Computed properties of Ga4AlN2AsP2 (Pm)

Ga4AlN2AsP2 was derived from Ga4AlN2P3 (R3m; itself made from GaP by substitution) by replacing 33.3% of the P by As in an ordered pattern.

How was it computed?
VASP relaxed the cell in r2SCAN, with PBE PAW potentials (N, Al, P, Ga_d, As), a 520 eV cutoff, Gaussian smearing of 0.1 eV. A copy was also relaxed with PBEsol (VASP).

Computing times, on virtual CPUs of a shared AMD EPYC server
Method | k-points | One run
r2SCAN (VASP) | 9×5×2 | 3.2 min on 16 CPUs
PBEsol (VASP) | 9×5×2 | 3.1 min on 8 CPUs
HSE06 (VASP) | 10×6×2 | 3 h on 16 CPUs
One run is the wall time to compute the 20-atom cell from scratch, at fixed geometry with those k-points, plus any analysis of its bands, orbitals and charges, which differs between methods. HSE06 (VASP) takes its exact exchange from every second k-point along each axis.

The formation energy's elemental references include orthorhombic P. The density of states is a broadened average over interpolated bands, and can be 20% or more from the value at the Fermi level itself.

Where are the atoms?
The crystal is monoclinic (Pm). Its primitive cell in fractional coordinates:
a, b, c = 3.627, 6.3, 15.021 Å; α, β, γ = 98.08°, 90°, 90°
N 0.5 0.0547 0.6535
N 0 0.55 0.6565
N 0.5 0.8496 0.049
N 0 0.3491 0.0489
Al 0.5 0.8963 0.175
Al 0 0.3869 0.1753
As 0 0.9504 0.851
As 0 0.7461 0.2435
P 0.5 0.4503 0.8518
P 0 0.1565 0.4593
P 0.5 0.6509 0.4621
P 0.5 0.2468 0.2398
Ga 0 0.004 0.0124
Ga 0.5 0.5018 0.0106
Ga 0.5 0.1032 0.7846
Ga 0 0.5889 0.7878
Ga 0 0.2084 0.617
Ga 0.5 0.7046 0.6199
Ga 0 0.802 0.4047
Ga 0.5 0.2996 0.3973

What does the calculation predict?
Formation energy (eV/atom): r2SCAN gives −0.349, PBEsol gives −0.258
Volume per atom (Å³): r2SCAN gives 16.99, PBEsol gives 16.90
Density of states within 0.4 eV of E_F (states/eV per atom): r2SCAN gives 0.07, PBEsol gives 0.09

It has no band gap in r2SCAN. It has none in HSE06 either.

What is known of its stability?
At 0 K, the machine-learned potential SevenNet-l3i5 finds no imaginary vibration at the zone centre. Its r2SCAN energy of mixing from Ga4AlN2P3 and Ga4AlN2As3 in the R3m structure is +5 meV/atom.